Orthorhombic Ca2InVO5 from first principles

The starting structure is that of Ca2MnGaO5 (Cc), with Mn replaced by V, and Ga replaced by In.

Method
VASP relaxed the atoms and the lattice in PBE+U, with PBE PAW potentials (O, Ca_pv, V_pv, In_d), a 520 eV cutoff, Gaussian smearing of 0.05 eV, U = 3.25 eV on V d and 4×4×4 k-points along the computed cell's own vectors. r2SCAN was run once at that geometry, with no U, from the same starting spins. The spins are collinear and spin–orbit coupling is left out, so no moment has an orbital part. An atom's moment is the part within a sphere round it, so the atoms' moments needn't add up to the cell's. In a test, such moments on V to Ni lay typically 0.2 to 0.4 μB from measured ordered moments. In a test, a search of spin orders like the one below ended with antiparallel spins for three in four known antiferromagnets, and with parallel ones for seven in eight ferromagnets.

Computing times, on virtual CPUs of a shared Intel Xeon server
Method | k-points | Work | Runs | Total CPU time
PBE+U (VASP) | 4×4×4 | 1 cell of 18 atoms, relaxed | 3 | 1.7 h
r2SCAN (VASP) | 4×4×4 | 1 cell of 18 atoms, fixed geometry | 1 | 75 min
A total includes any relaxation, mostly from another method's geometry, and further runs for band edges, spin states, other properties or references, whose cells and meshes can differ.

The PBE+U formation energy is against the pure elements, each relaxed by the same method but with no U on V. It includes the fitted corrections of Wang et al. (2021) that the Materials Project uses: −0.687 eV for each O and −1.700 eV for each V. In a test on known compounds, such values lay typically 0.05 eV per atom from measured enthalpies, and over 0.18 in one case of ten. It doesn't show whether the crystal is stable against other compounds.

Structure
The crystal is orthorhombic (Ima2). Its 18-atom cell in fractional coordinates:
a, b, c = 8.677, 8.677, 5.546 Å; α, β, γ = 108.64°, 108.64°, 38.52°
O 0.1574 0.8426 0.3325
O 0.8426 0.1574 0.8325
O 0.2205 0.5469 0.7
O 0.7795 0.4531 0.4326
O 0.5469 0.2205 0.2
O 0.4531 0.7795 0.9326
O 0.235 0.2264 0.7492
O 0.765 0.7736 0.7878
O 0.7736 0.765 0.2878
O 0.2264 0.235 0.2492
Ca 0.4224 0.8686 0.3926
Ca 0.5776 0.1314 0.6017
Ca 0.8686 0.4224 0.8926
Ca 0.1314 0.5776 0.1017
V 0.5 0 0.0209
V 0 0.5 0.5209
In 0.1978 0.8022 0.7167
In 0.8022 0.1978 0.2167

Spin moments in μB, in the same order of atoms:
PBE+U: 0.01 0.01 0.00 0.00 0.00 0.00 −0.01 −0.01 −0.01 −0.01 0.00 0.00 0.00 0.00 1.86 1.86 0.01 0.01
r2SCAN: 0.01 0.01 0.01 0.01 0.01 0.01 −0.01 −0.01 −0.01 −0.01 0.01 0.01 0.01 0.01 1.80 1.80 0.01 0.01

Results
Net spin moment of the 18-atom cell: PBE+U gives 4.00 μB, r2SCAN gives 3.97 μB
Formation energy: PBE+U gives −2.721 eV/atom
Volume: PBE+U gives 13.59 Å³ per atom

In PBE+U the state given has parallel spins, and a gap at the computed k-points. Its spins started with sizes of 3 μB on V. The crystal was first relaxed from a start with parallel spins, and one other pattern of signs was then tried at that geometry. The first state is the one given. The other had antiparallel spins that cancel, and lay 5 meV per atom of V above it. So small a difference leaves the true order open. The relaxation kept the symmetry of the atoms and their starting spins. Any distortions of under 0.02 Å were then averaged out. The crystal started in the space group Cc and ended in Ima2.